Relaxed structures: As4Se3

In As4Se3, every As atom was replaced by P or Sb. Each began in the structure of As4Se3, and the atoms and the lattice relaxed within its symmetry.

As4Se3 (Pnma), relaxed in r2SCAN+D3(BJ) (our DFT code):
{"group": "Pnma", "cell": {"a": 9.483, "b": 7.987, "c": 10.501}, "sites": [["As", "4c", 0.0205, 0.25, 0.9126], ["As", "4c", 0.1662, 0.25, 0.4343], ["As", "8d", 0.1481, 0.5944, 0.2233], ["Se", "4c", 0.0879, 0.75, 0.8856], ["Se", "8d", 0.1666, 0.0246, 0.5837]]}

As4Se3 (Pnma), relaxed in rVV10 (our DFT code):
{"group": "Pnma", "cell": {"a": 9.387, "b": 8.111, "c": 10.444}, "sites": [["As", "4c", 0.0347, 0.25, 0.916], ["As", "4c", 0.164, 0.25, 0.4309], ["As", "8d", 0.1367, 0.5922, 0.227], ["Se", "4c", 0.0817, 0.75, 0.8779], ["Se", "8d", 0.1677, 0.0224, 0.5855]]}

As4Se3 (Pnma), relaxed in LDA (VASP):
{"group": "Pnma", "cell": {"a": 9.041, "b": 7.699, "c": 10.011}, "sites": [["As", "4c", 0.0371, 0.25, 0.9123], ["As", "4c", 0.1587, 0.25, 0.4284], ["As", "8d", 0.1371, 0.5864, 0.2335], ["Se", "4c", 0.0812, 0.75, 0.877], ["Se", "8d", 0.1627, 0.017, 0.5887]]}

As4Se3 (Pnma), relaxed in HSE06+D3(BJ) (our DFT code):
{"group": "Pnma", "cell": {"a": 9.147, "b": 7.698, "c": 10.213}, "sites": [["As", "4c", 0.0311, 0.25, 0.9095], ["As", "4c", 0.165, 0.25, 0.4311], ["As", "8d", 0.1438, 0.5896, 0.2285], ["Se", "4c", 0.0809, 0.75, 0.8833], ["Se", "8d", 0.1657, 0.0169, 0.5841]]}

P4Se3 (Pnma), relaxed in r2SCAN+D3(BJ) (our DFT code):
{"group": "Pnma", "cell": {"a": 9.351, "b": 7.676, "c": 10.333}, "sites": [["P", "4c", 0.0054, 0.25, 0.8993], ["P", "4c", 0.1828, 0.25, 0.4347], ["P", "8d", 0.1565, 0.605, 0.2168], ["Se", "4c", 0.0789, 0.75, 0.8967], ["Se", "8d", 0.1727, 0.0254, 0.5765]]}

P4Se3 (Pnma), relaxed in rVV10 (our DFT code):
{"group": "Pnma", "cell": {"a": 9.37, "b": 7.692, "c": 10.325}, "sites": [["P", "4c", 0.0094, 0.25, 0.9013], ["P", "4c", 0.1792, 0.25, 0.4312], ["P", "8d", 0.153, 0.603, 0.2179], ["Se", "4c", 0.0782, 0.75, 0.891], ["Se", "8d", 0.1711, 0.0216, 0.5767]]}

P4Se3 (Pnma), relaxed in HSE06+D3(BJ) (our DFT code):
{"group": "Pnma", "cell": {"a": 9.073, "b": 7.433, "c": 10.049}, "sites": [["P", "4c", 0.0125, 0.25, 0.8969], ["P", "4c", 0.1818, 0.25, 0.4323], ["P", "8d", 0.1539, 0.6013, 0.2213], ["Se", "4c", 0.0739, 0.75, 0.8941], ["Se", "8d", 0.1716, 0.0192, 0.5771]]}

Sb4Se3 (Pnma), relaxed in rVV10 (our DFT code):
{"group": "Pnma", "cell": {"a": 9.373, "b": 8.818, "c": 11.12}, "sites": [["Sb", "4c", 0.0773, 0.25, 0.9312], ["Sb", "4c", 0.1494, 0.25, 0.4315], ["Sb", "8d", 0.1106, 0.58, 0.2346], ["Se", "4c", 0.0768, 0.75, 0.8706], ["Se", "8d", 0.1674, 0.0256, 0.5893]]}

Sb4Se3 (Pnma), relaxed in LDA (VASP):
{"group": "Pnma", "cell": {"a": 8.869, "b": 8.334, "c": 10.711}, "sites": [["Sb", "4c", 0.096, 0.25, 0.929], ["Sb", "4c", 0.1404, 0.25, 0.4248], ["Sb", "8d", 0.0999, 0.5717, 0.2411], ["Se", "4c", 0.0704, 0.75, 0.8701], ["Se", "8d", 0.169, 0.0171, 0.5883]]}

Sb4Se3 (Pnma), relaxed in HSE06+D3(BJ) (our DFT code):
{"group": "Pnma", "cell": {"a": 9.159, "b": 8.299, "c": 10.683}, "sites": [["Sb", "4c", 0.0708, 0.25, 0.928], ["Sb", "4c", 0.1446, 0.25, 0.4297], ["Sb", "8d", 0.1188, 0.5758, 0.2374], ["Se", "4c", 0.0818, 0.75, 0.8712], ["Se", "8d", 0.1632, 0.0184, 0.5899]]}

P4Se3 (Pnma), held on the lattice of As4Se3, relaxed in r2SCAN+D3(BJ) (our DFT code):
{"group": "Pnma", "cell": {"a": 9.485, "b": 7.973, "c": 10.521}, "sites": [["P", "4c", 0.0037, 0.25, 0.8985], ["P", "4c", 0.1881, 0.25, 0.435], ["P", "8d", 0.1575, 0.6102, 0.214], ["Se", "4c", 0.0766, 0.75, 0.9001], ["Se", "8d", 0.1756, 0.0338, 0.574]]}

P4Se3 (Pnma), held on the lattice of As4Se3, relaxed in rVV10 (our DFT code):
{"group": "Pnma", "cell": {"a": 9.386, "b": 8.116, "c": 10.442}, "sites": [["P", "4c", 0.0119, 0.25, 0.9036], ["P", "4c", 0.1846, 0.25, 0.4277], ["P", "8d", 0.1517, 0.6104, 0.2132], ["Se", "4c", 0.0731, 0.75, 0.89], ["Se", "8d", 0.1742, 0.0337, 0.5714]]}

P4Se3 (Pnma), held on the lattice of As4Se3, relaxed in HSE06+D3(BJ) (our DFT code):
{"group": "Pnma", "cell": {"a": 9.155, "b": 7.689, "c": 10.222}, "sites": [["P", "4c", 0.0122, 0.25, 0.8967], ["P", "4c", 0.1867, 0.25, 0.4325], ["P", "8d", 0.1542, 0.6061, 0.2182], ["Se", "4c", 0.0709, 0.75, 0.8968], ["Se", "8d", 0.1743, 0.0268, 0.5746]]}
